Relaxed structures: Ga3AlP2As2

In Ga3AlP2As2, every P atom was replaced by N or Sb. Each began in the structure of Ga3AlP2As2, and the atoms and the lattice relaxed within its symmetry.

Ga3AlP2As2 (Cm), relaxed in r2SCAN+D3(BJ) (GPAW):
{"group": "Cm", "cell": {"a": 13.028, "b": 3.929, "c": 6.802, "beta": 100.04}, "sites": [["Al", "2a", 0.2538, 0, 0.7506], ["As", "2a", 0.1874, 0.5, 0.5634], ["As", "2a", 0.1874, 0, 0.0615], ["Ga", "2a", 0.2529, 0.5, 0.2513], ["Ga", "2a", 0.4967, 0, 0.4986], ["Ga", "2a", 0.4969, 0.5, 0.9995], ["P", "2a", 0.4374, 0.5, 0.3126], ["P", "2a", 0.4375, 0, 0.8126]]}

Ga3AlP2As2 (Cm), relaxed in PBE (SIESTA):
{"group": "Cm", "cell": {"a": 13.266, "b": 3.999, "c": 6.923, "beta": 100.04}, "sites": [["Al", "2a", 0.2542, 0, 0.7507], ["As", "2a", 0.1874, 0, 0.0608], ["As", "2a", 0.1877, 0.5, 0.5641], ["Ga", "2a", 0.2537, 0.5, 0.2515], ["Ga", "2a", 0.4962, 0.5, 0.999], ["Ga", "2a", 0.4963, 0, 0.4988], ["P", "2a", 0.437, 0, 0.8125], ["P", "2a", 0.4375, 0.5, 0.3127]]}

Ga3AlN2As2 (Cm), relaxed in PBEsol (Quantum ESPRESSO):
{"group": "Cm", "cell": {"a": 12.195, "b": 3.569, "c": 6.182, "beta": 99.76}, "sites": [["Al", "2a", 0.2798, 0, 0.7583], ["As", "2a", 0.183, 0, 0.056], ["As", "2a", 0.1832, 0.5, 0.5662], ["Ga", "2a", 0.2733, 0.5, 0.2596], ["Ga", "2a", 0.4796, 0, 0.4915], ["Ga", "2a", 0.4797, 0.5, 0.9947], ["N", "2a", 0.4355, 0, 0.8119], ["N", "2a", 0.436, 0.5, 0.3118]]}

Ga3AlN2As2 (Cm), relaxed in PBE (SIESTA):
{"group": "Cm", "cell": {"a": 12.361, "b": 3.647, "c": 6.32, "beta": 99.82}, "sites": [["Al", "2a", 0.2788, 0, 0.758], ["As", "2a", 0.184, 0, 0.0557], ["As", "2a", 0.1847, 0.5, 0.5674], ["Ga", "2a", 0.2728, 0.5, 0.2595], ["Ga", "2a", 0.4797, 0.5, 0.9946], ["Ga", "2a", 0.4801, 0, 0.4917], ["N", "2a", 0.434, 0, 0.8116], ["N", "2a", 0.4358, 0.5, 0.3116]]}

Ga3AlSb2As2 (Cm), relaxed in PBEsol (Quantum ESPRESSO):
{"group": "Cm", "cell": {"a": 13.843, "b": 4.169, "c": 7.214, "beta": 100.05}, "sites": [["Al", "2a", 0.2417, 0, 0.7471], ["As", "2a", 0.1877, 0, 0.063], ["As", "2a", 0.1878, 0.5, 0.5623], ["Ga", "2a", 0.0076, 0.5, 0.5026], ["Ga", "2a", 0.0077, 0, 0.0024], ["Ga", "2a", 0.2433, 0.5, 0.2478], ["Sb", "2a", 0.437, 0, 0.8124], ["Sb", "2a", 0.4373, 0.5, 0.3124]]}

Ga3AlSb2As2 (Cm), relaxed in r2SCAN+D3(BJ) (GPAW):
{"group": "Cm", "cell": {"a": 13.812, "b": 4.158, "c": 7.196, "beta": 100.03}, "sites": [["Al", "2a", 0.2418, 0, 0.7469], ["As", "2a", 0.1877, 0, 0.0625], ["As", "2a", 0.1878, 0.5, 0.5627], ["Ga", "2a", 0.0073, 0.5, 0.5027], ["Ga", "2a", 0.0075, 0, 0.0024], ["Ga", "2a", 0.2436, 0.5, 0.2479], ["Sb", "2a", 0.437, 0, 0.8125], ["Sb", "2a", 0.4374, 0.5, 0.3125]]}

Ga3AlSb2As2 (Cm), relaxed in PBE (SIESTA):
{"group": "Cm", "cell": {"a": 14.123, "b": 4.255, "c": 7.363, "beta": 100.05}, "sites": [["Al", "2a", 0.2419, 0, 0.7471], ["As", "2a", 0.1876, 0, 0.0613], ["As", "2a", 0.1881, 0.5, 0.5641], ["Ga", "2a", 0.0073, 0, 0.0017], ["Ga", "2a", 0.0075, 0.5, 0.5032], ["Ga", "2a", 0.2436, 0.5, 0.2478], ["Sb", "2a", 0.4363, 0, 0.8122], ["Sb", "2a", 0.4378, 0.5, 0.3126]]}
